Crystal record: Mg3Sn (P63/mmc)

The starting structure is Materials Project mp-643067.

Method
We optimised the atoms and lattice with plane-wave PBE in our DFT code, keeping the symmetry. For comparison we relaxed it with the machine-learned potential PET-MAD-S 1.6, r2SCAN (VASP) and revPBE+D3(BJ) (VASP).

Computing times, on virtual CPUs of a shared Intel Xeon (Granite Rapids) server
Method | k-points | One run
PBE (our DFT code) | 7×7×8 | 68 s on 1 CPU
revPBE+D3(BJ) (VASP) | 7×7×8 | not given
r2SCAN (VASP) | 7×7×8 | not given
PET-MAD-S 1.6 | n/a | under 1 s on 1 CPU
One run is the wall time to compute the 8-atom cell from scratch, at fixed geometry with those k-points, plus any analysis of its bands, orbitals and charges, which differs between methods.

The density of states is a broadened average over interpolated bands, and can be 20% or more from the value at the Fermi level itself. PBE: This metal's shear constants change too much with the k-mesh or smearing to give.

Properties
Method | Formation energy (eV/atom) | Volume per atom (Å³) | Bulk modulus (GPa) | Density of states within 0.4 eV of E_F (states/eV per atom)
PBE | −0.111 | 22.82 | 41 | 0.42
PET-MAD-S 1.6 | −0.118 | 22.27 | 47 | n/a
r2SCAN | −0.106 | 22.12 | n/a | 0.37
revPBE+D3(BJ) | −0.170 | 21.06 | n/a | 0.39

It has no band gap in PBE, and the states at the Fermi level are mainly Mg s and Sn p.

Experiment
A sample of this composition has been made, with a cell that fits Pm-3m (Liu et al., 2018).

Stability
At 0 K, PBE finds no imaginary vibration at the zone centre.

Structure
data_Mg3Sn
_symmetry_space_group_name_H-M 'P63/mmc'
_symmetry_Int_Tables_number 194
_cell_length_a 6.346
_cell_length_b 6.346
_cell_length_c 5.235
_cell_angle_alpha 90
_cell_angle_beta 90
_cell_angle_gamma 120
loop_
_atom_site_label
_atom_site_fract_x
_atom_site_fract_y
_atom_site_fract_z
Mg1 0.1657 0.3313 0.25
Sn1 0.6667 0.3333 0.25